Relaxed structures: CaTiN2

In CaTiN2, every Ti atom was replaced by Zr, Mo, Sn or Hf. Each began in the structure of CaTiN2, and the atoms and the lattice relaxed within its symmetry.

CaTiN2 (Pmmn), relaxed in r2SCAN (VASP):
{"group": "Pmmn", "origin": 2, "cell": {"a": 3.633, "b": 3.914, "c": 7.549}, "sites": [["Ca", "2a", 0.25, 0.25, 0.1508], ["N", "2a", 0.25, 0.25, 0.836], ["N", "2b", 0.25, 0.75, 0.5256], ["Ti", "2a", 0.25, 0.25, 0.5924]]}

CaTiN2 (Pmmn), relaxed in BLYP (SIESTA):
{"group": "Pmmn", "origin": 2, "cell": {"a": 3.697, "b": 3.96, "c": 7.666}, "sites": [["Ca", "2a", 0.25, 0.25, 0.1486], ["N", "2a", 0.25, 0.25, 0.8362], ["N", "2b", 0.25, 0.75, 0.5241], ["Ti", "2a", 0.25, 0.25, 0.5929]]}

CaZrN2 (P4/nmm), relaxed in r2SCAN (VASP):
{"group": "P4/nmm", "origin": 2, "cell": {"a": 3.955, "c": 8.231}, "sites": [["Ca", "2c", 0.25, 0.25, 0.8716], ["N", "2b", 0.25, 0.75, 0.5], ["N", "2c", 0.25, 0.25, 0.1526], ["Zr", "2c", 0.25, 0.25, 0.399]]}

CaZrN2 (P4/nmm), relaxed in PBEsol (VASP):
{"group": "P4/nmm", "origin": 2, "cell": {"a": 3.929, "c": 8.177}, "sites": [["Ca", "2c", 0.25, 0.25, 0.8713], ["N", "2b", 0.25, 0.75, 0.5], ["N", "2c", 0.25, 0.25, 0.1513], ["Zr", "2c", 0.25, 0.25, 0.3989]]}

CaMoN2 (Pmmn), relaxed in PBEsol (VASP):
{"group": "Pmmn", "origin": 2, "cell": {"a": 3.127, "b": 4.026, "c": 7.879}, "sites": [["Ca", "2a", 0.25, 0.25, 0.1534], ["Mo", "2a", 0.25, 0.25, 0.611], ["N", "2a", 0.25, 0.25, 0.8457], ["N", "2b", 0.25, 0.75, 0.5971]]}

CaSnN2 (Pmmn), relaxed in PBEsol (VASP):
{"group": "Pmmn", "origin": 2, "cell": {"a": 3.561, "b": 4.125, "c": 8.25}, "sites": [["Ca", "2a", 0.25, 0.25, 0.1287], ["N", "2a", 0.25, 0.25, 0.8561], ["N", "2b", 0.25, 0.75, 0.5409], ["Sn", "2a", 0.25, 0.25, 0.611]]}

CaHfN2 (started in Pmmn), relaxed in PBEsol (VASP):
{"group": "P4/nmm", "origin": 2, "cell": {"a": 3.905, "c": 8.097}, "sites": [["Ca", "2c", 0.25, 0.25, 0.8701], ["Hf", "2c", 0.25, 0.25, 0.401], ["N", "2b", 0.25, 0.75, 0.5], ["N", "2c", 0.25, 0.25, 0.1535]]}

CaHfN2 (Pmmn), relaxed in BLYP (SIESTA):
{"group": "Pmmn", "origin": 2, "cell": {"a": 3.989, "b": 3.991, "c": 8.261}, "sites": [["Ca", "2a", 0.25, 0.25, 0.1274], ["Hf", "2a", 0.25, 0.25, 0.5993], ["N", "2a", 0.25, 0.25, 0.8456], ["N", "2b", 0.25, 0.75, 0.5001]]}

CaSnN2 (Pmmn), held on the lattice of CaTiN2, relaxed in r2SCAN (VASP):
{"group": "Pmmn", "origin": 2, "cell": {"a": 3.635, "b": 3.912, "c": 7.549}, "sites": [["Ca", "2a", 0.25, 0.25, 0.1454], ["N", "2a", 0.25, 0.25, 0.8667], ["N", "2b", 0.25, 0.75, 0.5317], ["Sn", "2a", 0.25, 0.25, 0.612]]}

CaSnN2 (Pmmn), held on the lattice of CaTiN2, relaxed in PBEsol (VASP):
{"group": "Pmmn", "origin": 2, "cell": {"a": 3.589, "b": 3.905, "c": 7.487}, "sites": [["Ca", "2a", 0.25, 0.25, 0.1468], ["N", "2a", 0.25, 0.25, 0.8698], ["N", "2b", 0.25, 0.75, 0.5357], ["Sn", "2a", 0.25, 0.25, 0.6138]]}
